Crystal record: MgHg3S4 (P3m1)

This crystal was derived from MgZn3O4 (P3m1; itself made from ZnO by substitution) by replacing Zn by Hg, then replacing O by S.

We optimised the atoms and lattice with plane-wave PBEsol in our DFT code, keeping the symmetry. We then ran the hybrid PBE0 (VASP) on the result. For comparison we relaxed it with the machine-learned potential MACE-MPA-0.

Computing times, on virtual CPUs of a shared Intel Xeon (Granite Rapids) server
Method | k-points | One run
PBEsol (our DFT code) | 7×7×2 | 76 s on 1 CPU
r2SCAN+D4 (our DFT code) | 7×7×2 | 40 s on 1 CPU
PBE0 (VASP) | 4×4×1 | not given
MACE-MPA-0 | n/a | 3.1 s on 1 CPU
One run is the wall time to compute the 8-atom cell from scratch, at fixed geometry with those k-points, plus any analysis of its bands, orbitals and charges, which differs between methods.

Spin-orbit coupling is left out of the properties listed below, though the crystal holds Hg. The formation energy's elemental references include the S8 molecule.

Method | Band gap (eV) | Formation energy (eV/atom) | Volume per atom (Å³) | Bulk modulus (GPa)
PBEsol | 0.07 | −0.499 | 24.66 | 59
PBE0 | 1.76 | n/a | n/a | n/a
MACE-MPA-0 | n/a | −0.451 | 26.09 | 49

The PBEsol gap is so narrow that the bands may be crossed or inverted.

At 0 K, PBEsol finds no imaginary vibration at the zone centre.

The crystal is trigonal (P3m1). Its primitive cell in JSON:
{"lattice_angstrom": [[4.1286, 0.0, 0.0], [-2.0643, 3.5755, 0.0], [0.0, 0.0, 13.3656]], "species": ["S", "S", "S", "S", "Mg", "Hg", "Hg", "Hg"], "fractional": [[0.6667, 0.3333, 0.4479], [0.3333, 0.6667, 0.1916], [0.6667, 0.3333, 0.9367], [0.3333, 0.6667, 0.6822], [0.3333, 0.6667, 0.498], [0.6667, 0.3333, 0.2572], [0.3333, 0.6667, 0.0008], [0.6667, 0.3333, 0.7462]]}

Mg has 4 S at 2.46 to 2.48 Å; Hg has 4 S at 2.53 to 2.55 Å.